Relaxed structures: NpAs2

One point defect at a time was put into NpAs2: As vacancy (5-fold site); As interstitial; Np interstitial. The perfect cell has 24 atoms. In each cell the atoms and the lattice relaxed.

NpAs2 (P4/nmm), spin-polarized, relaxed in r2SCAN:
{"group": "P4/nmm", "origin": 2, "cell": {"a": 3.996, "c": 8.243}, "sites": [["As", "2a", 0.25, 0.75, 0], ["As", "2c", 0.25, 0.25, 0.6403], ["Np", "2c", 0.25, 0.25, 0.2852]]}

A neutral As vacancy (5-fold site) in NpAs2 (P4/nmm), 24-atom cell, spin-polarized, relaxed in r2SCAN:
{"group": "I4mm", "cell": {"a": 7.967, "c": 16.524}, "sites": [["As", "2a", 0, 0, 0.9299], ["As", "4b", 0, 0.5, 0.4299], ["As", "8c", 0.2469, 0.2469, 0.5662], ["As", "8d", 0, 0.2502, 0.2513], ["As", "8d", 0, 0.2554, 0.7517], ["Np", "2a", 0, 0, 0.1075], ["Np", "2a", 0, 0, 0.6176], ["Np", "4b", 0, 0.5, 0.1064], ["Np", "8c", 0.2474, 0.2474, 0.8921]]}

A neutral As interstitial in NpAs2 (P4/nmm), 24-atom cell, spin-polarized, relaxed in PBEsol:
{"group": "I-4m2", "cell": {"a": 7.918, "c": 16.187}, "sites": [["As", "2a", 0, 0, 0], ["As", "2b", 0, 0, 0.5], ["As", "2c", 0, 0.5, 0.25], ["As", "4f", 0, 0.5, 0.001], ["As", "8g", 0.2495, 0.2495, 0], ["As", "8i", 0, 0.2323, 0.3313], ["As", "8i", 0, 0.2483, 0.8204], ["Np", "8i", 0, 0.2396, 0.1359], ["Np", "8i", 0, 0.2605, 0.6414]]}

A neutral As interstitial in NpAs2 (P4/nmm), 24-atom cell, spin-polarized, relaxed in r2SCAN:
{"group": "I-4m2", "cell": {"a": 8.068, "c": 17.123}, "sites": [["As", "2a", 0, 0, 0], ["As", "2b", 0, 0, 0.5], ["As", "2c", 0, 0.5, 0.25], ["As", "4f", 0, 0.5, 0.5024], ["As", "8g", 0.2456, 0.2456, 0.5], ["As", "8i", 0, 0.2424, 0.3252], ["As", "8i", 0, 0.2491, 0.8168], ["Np", "8i", 0, 0.2392, 0.1304], ["Np", "8i", 0, 0.2608, 0.6425]]}

A neutral Np interstitial in NpAs2 (P4/nmm), 24-atom cell, spin-polarized, relaxed in PBEsol:
{"group": "I-4m2", "cell": {"a": 7.945, "c": 15.926}, "sites": [["As", "2a", 0, 0, 0], ["As", "2b", 0, 0, 0.5], ["As", "4f", 0, 0.5, 0.0006], ["As", "8g", 0.2491, 0.2491, 0.5], ["As", "8i", 0, 0.2173, 0.3323], ["As", "8i", 0, 0.2419, 0.8217], ["Np", "2c", 0, 0.5, 0.25], ["Np", "8i", 0, 0.2569, 0.1419], ["Np", "8i", 0, 0.2661, 0.6409]]}
